Relaxed structures: HfNbO4

Biaxial strain was applied to HfNbO4 in the (001) plane. Positive strain is tensile. The atoms and the rest of the lattice relaxed, so that the only stress is the imposed one.

HfNbO4 (P-4m2), -2% biaxial strain in the (001) plane, relaxed in PBE (VASP):
{"group": "P-4m2", "cell": {"a": 3.507, "c": 5.206}, "sites": [["Hf", "1a", 0, 0, 0], ["Nb", "1c", 0.5, 0.5, 0.5], ["O", "2g", 0, 0.5, 0.2004], ["O", "2g", 0, 0.5, 0.6929]]}

HfNbO4 (P-4m2), -1% biaxial strain in the (001) plane, relaxed in PBE (VASP):
{"group": "P-4m2", "cell": {"a": 3.542, "c": 5.173}, "sites": [["Hf", "1a", 0, 0, 0], ["Nb", "1c", 0.5, 0.5, 0.5], ["O", "2g", 0, 0.5, 0.2], ["O", "2g", 0, 0.5, 0.6925]]}

HfNbO4 (P-4m2), +1% biaxial strain in the (001) plane, relaxed in PBE (VASP):
{"group": "P-4m2", "cell": {"a": 3.614, "c": 5.123}, "sites": [["Hf", "1a", 0, 0, 0], ["Nb", "1c", 0.5, 0.5, 0.5], ["O", "2g", 0, 0.5, 0.1974], ["O", "2g", 0, 0.5, 0.6901]]}

HfNbO4 (P-4m2), +2% biaxial strain in the (001) plane, relaxed in PBE (VASP):
{"group": "P-4m2", "cell": {"a": 3.65, "c": 5.103}, "sites": [["Hf", "1a", 0, 0, 0], ["Nb", "1c", 0.5, 0.5, 0.5], ["O", "2g", 0, 0.5, 0.196], ["O", "2g", 0, 0.5, 0.6888]]}

HfNbO4 (P-4m2), +2% biaxial strain in the (001) plane, other dimensions held, relaxed in PBE (VASP):
{"group": "P-4m2", "cell": {"a": 3.65, "c": 5.147}, "sites": [["Hf", "1a", 0, 0, 0], ["Nb", "1c", 0.5, 0.5, 0.5], ["O", "2g", 0, 0.5, 0.1931], ["O", "2g", 0, 0.5, 0.6859]]}
